Crystal record: TaPt4 (I4/m)

TaPt4 was derived from VAu4 (I4/m) by replacing Au by Ag, then replacing V by Ta, then replacing Ag by Pt.

Our DFT code relaxed the cell in r2SCAN, with our DFT code's soft PAW datasets, plane waves to 500 eV, Gaussian smearing of 0.1 eV. A copy was also relaxed with the hybrid HSE06 (our DFT code), PBEsol (our DFT code) and the machine-learned potential SevenNet-0.

Computing times, on virtual CPUs of a shared AMD EPYC server
Method | k-points | One run
r2SCAN (our DFT code) | 10×10×10 | 58 s on 1 CPU
PBEsol (our DFT code) | 10×10×10 | 36 s on 1 CPU
r2SCAN-L (VASP) | 10×10×10 | not given
r2SCAN+SOC (our DFT code) | 10×10×10 | 81 s on 2 CPUs
HSE06 (our DFT code) | 8×8×8 | 41 s on 6 CPUs
SevenNet-0 | n/a | under 1 s on 1 CPU
One run is the wall time to compute the 5-atom cell from scratch, at fixed geometry with those k-points, plus any analysis of its bands, orbitals and charges, which differs between methods.

HSE06 tends to make a metal's bands too wide and its moments too large, so a GGA is often nearer to measurement. The density of states is a broadened average over interpolated bands, and can be 20% or more from the value at the Fermi level itself.

{"space_group": "I4/m (No. 87)", "abc_angstrom": [6.3, 6.3, 3.925], "angles": [90, 90, 90], "sites": [["Ta", "2a", 0, 0, 0], ["Pt", "8h", 0.3979, 0.2036, 0]]}

Property | r2SCAN | HSE06 | PBEsol | SevenNet-0
Formation energy (eV/atom) | −0.593 | −0.686 | −0.570 | −0.605
Volume per atom (Å³) | 15.58 | 15.47 | 15.34 | 16.00
Bulk modulus (GPa) | 276 | n/a | 287 | 247
Density of states within 0.4 eV of E_F (states/eV per atom) | 0.93 | 0.71 | 0.97 | n/a
Shear modulus (GPa) | 96 | n/a | 106 | 41
Debye temperature from elasticity (K) | 290 | n/a | 304 | 191

It has no band gap in r2SCAN, and the states at the Fermi level are mainly Pt d. It has none in HSE06 either.

At 0 K, PBEsol finds no imaginary vibration at the zone centre.